Relaxed structures: YScAu2Ga2

In YScAu2Ga2, a fraction x of the Y atoms was replaced by La. Every composition used one cell of 12 atoms with 2 of these sites, and the atoms and the lattice relaxed.

YScAu2Ga2 (C2/m), relaxed in r2SCAN:
{"group": "C2/m", "cell": {"a": 7.68, "b": 4.431, "c": 6.892, "beta": 90.01}, "sites": [["Au", "4i", 0.1666, 0.5, 0.7208], ["Ga", "4i", 0.1663, 0.5, 0.2842], ["Sc", "2c", 0, 0, 0.5], ["Y", "2a", 0, 0, 0]]}

YScAu2Ga2 (C2/m), relaxed in PBEsol:
{"group": "C2/m", "cell": {"a": 7.649, "b": 4.415, "c": 6.77, "beta": 90.02}, "sites": [["Au", "4i", 0.1667, 0.5, 0.7221], ["Ga", "4i", 0.1663, 0.5, 0.2814], ["Sc", "2c", 0, 0, 0.5], ["Y", "2a", 0, 0, 0]]}

YScAu2Ga2 (C2/m), relaxed in r2SCAN+D3(BJ)-ATM:
{"group": "C2/m", "cell": {"a": 7.661, "b": 4.42, "c": 6.852, "beta": 90.01}, "sites": [["Au", "4i", 0.1666, 0.5, 0.7213], ["Ga", "4i", 0.1663, 0.5, 0.2837], ["Sc", "2c", 0, 0, 0.5], ["Y", "2a", 0, 0, 0]]}

YScAu2Ga2 (C2/m), relaxed in HSE06:
{"group": "C2/m", "cell": {"a": 7.704, "b": 4.447, "c": 6.883, "beta": 90.01}, "sites": [["Au", "4i", 0.1667, 0.5, 0.7199], ["Ga", "4i", 0.1663, 0.5, 0.283], ["Sc", "2c", 0, 0, 0.5], ["Y", "2a", 0, 0, 0]]}

LaYSc2Au4Ga4 (C2/m), relaxed in PBEsol:
{"group": "C2/m", "cell": {"a": 15.939, "b": 4.425, "c": 7.687, "beta": 118.83}, "sites": [["Au", "4i", 0.1435, 0, 0.478], ["Au", "4i", 0.1454, 0.5, 0.9776], ["Ga", "4i", 0.1423, 0, 0.8071], ["Ga", "4i", 0.1477, 0.5, 0.3152], ["La", "2a", 0, 0, 0], ["Sc", "4i", 0.2485, 0.5, 0.75], ["Y", "2d", 0, 0.5, 0.5]]}

LaYSc2Au4Ga4 (C2/m), relaxed in r2SCAN+D3(BJ)-ATM:
{"group": "C2/m", "cell": {"a": 16.094, "b": 4.432, "c": 7.703, "beta": 118.59}, "sites": [["Au", "4i", 0.1438, 0, 0.8091], ["Au", "4i", 0.1456, 0.5, 0.3134], ["Ga", "4i", 0.1436, 0, 0.479], ["Ga", "4i", 0.1488, 0.5, 0.9814], ["La", "2a", 0, 0, 0], ["Sc", "4i", 0.2486, 0.5, 0.747], ["Y", "2d", 0, 0.5, 0.5]]}

LaYSc2Au4Ga4 (C2/m), relaxed in HSE06:
{"group": "C2/m", "cell": {"a": 16.167, "b": 4.462, "c": 7.744, "beta": 118.62}, "sites": [["Au", "4i", 0.1447, 0, 0.81], ["Au", "4i", 0.1462, 0.5, 0.3141], ["Ga", "4i", 0.1438, 0, 0.4788], ["Ga", "4i", 0.1477, 0.5, 0.9806], ["La", "2a", 0, 0, 0], ["Sc", "4i", 0.2485, 0.5, 0.7474], ["Y", "2d", 0, 0.5, 0.5]]}

LaScAu2Ga2 (C2/m), relaxed in r2SCAN:
{"group": "C2/m", "cell": {"a": 7.753, "b": 4.467, "c": 7.287, "beta": 90.02}, "sites": [["Au", "4i", 0.1664, 0.5, 0.2994], ["Ga", "4i", 0.1664, 0.5, 0.7026], ["La", "2a", 0, 0, 0], ["Sc", "2c", 0, 0, 0.5]]}

LaScAu2Ga2 (C2/m), relaxed in PBEsol:
{"group": "C2/m", "cell": {"a": 7.709, "b": 4.442, "c": 7.172, "beta": 90.02}, "sites": [["Au", "4i", 0.1665, 0.5, 0.2989], ["Ga", "4i", 0.1664, 0.5, 0.705], ["La", "2a", 0, 0, 0], ["Sc", "2c", 0, 0, 0.5]]}

LaScAu2Ga2 (C2/m), relaxed in HSE06:
{"group": "C2/m", "cell": {"a": 7.777, "b": 4.482, "c": 7.272, "beta": 90.0}, "sites": [["Au", "4i", 0.1664, 0.5, 0.2998], ["Ga", "4i", 0.1664, 0.5, 0.7038], ["La", "2a", 0, 0, 0], ["Sc", "2c", 0, 0, 0.5]]}
